Relaxed structures: HfZr3O8

In HfZr3O8, one Zr atom in 6 (site 2 of 2) was replaced by Ti, Y or Nb. All runs used one cell of 24 atoms, in which the atoms and the lattice relaxed.

Ti substituting for Zr (site 2 of 2) in HfZr3O8 (Pmm2), 1 in 6, relaxed in PBEsol (GPAW):
{"group": "Amm2", "cell": {"a": 7.133, "b": 7.108, "c": 10.348}, "sites": [["Hf", "2b", 0.5, 0, 0.0043], ["Hf", "2b", 0.5, 0, 0.5015], ["O", "4c", 0.2254, 0, 0.651], ["O", "4c", 0.2286, 0, 0.9062], ["O", "4c", 0.2605, 0, 0.3999], ["O", "4c", 0.2789, 0, 0.1535], ["O", "4d", 0, 0.2221, 0.3416], ["O", "4d", 0, 0.2276, 0.0896], ["O", "4e", 0.5, 0.2257, 0.854], ["O", "4e", 0.5, 0.2386, 0.6043], ["Ti", "2a", 0, 0, 0.9973], ["Zr", "2a", 0, 0, 0.4959], ["Zr", "8f", 0.2511, 0.2485, 0.2503]]}

Y substituting for Zr (site 2 of 2) in HfZr3O8 (Pmm2), 1 in 6, spin-polarized, relaxed in PBEsol (GPAW):
{"group": "Amm2", "cell": {"a": 7.222, "b": 7.242, "c": 10.3}, "sites": [["Hf", "2b", 0.5, 0, 0.002], ["Hf", "2b", 0.5, 0, 0.4971], ["O", "4c", 0.2444, 0, 0.4011], ["O", "4c", 0.2531, 0, 0.1516], ["O", "4c", 0.2665, 0, 0.8906], ["O", "4c", 0.267, 0, 0.648], ["O", "4d", 0, 0.2336, 0.6117], ["O", "4d", 0, 0.2494, 0.3537], ["O", "4e", 0.5, 0.2307, 0.3462], ["O", "4e", 0.5, 0.2473, 0.0956], ["Y", "2a", 0, 0, 0.0023], ["Zr", "2a", 0, 0, 0.5008], ["Zr", "8f", 0.2473, 0.2478, 0.7502]]}

Nb substituting for Zr (site 2 of 2) in HfZr3O8 (Pmm2), 1 in 6, spin-polarized, relaxed in PBEsol (GPAW):
{"group": "Amm2", "cell": {"a": 7.139, "b": 7.143, "c": 10.291}, "sites": [["Hf", "2b", 0.5, 0, 0.0013], ["Hf", "2b", 0.5, 0, 0.5012], ["Nb", "2a", 0, 0, 0.9994], ["O", "4c", 0.2399, 0, 0.6489], ["O", "4c", 0.2414, 0, 0.9012], ["O", "4c", 0.2556, 0, 0.3979], ["O", "4c", 0.2615, 0, 0.148], ["O", "4d", 0, 0.2395, 0.3504], ["O", "4d", 0, 0.2416, 0.0981], ["O", "4e", 0.5, 0.2377, 0.8526], ["O", "4e", 0.5, 0.245, 0.6026], ["Zr", "2a", 0, 0, 0.4986], ["Zr", "8f", 0.2499, 0.2491, 0.25]]}
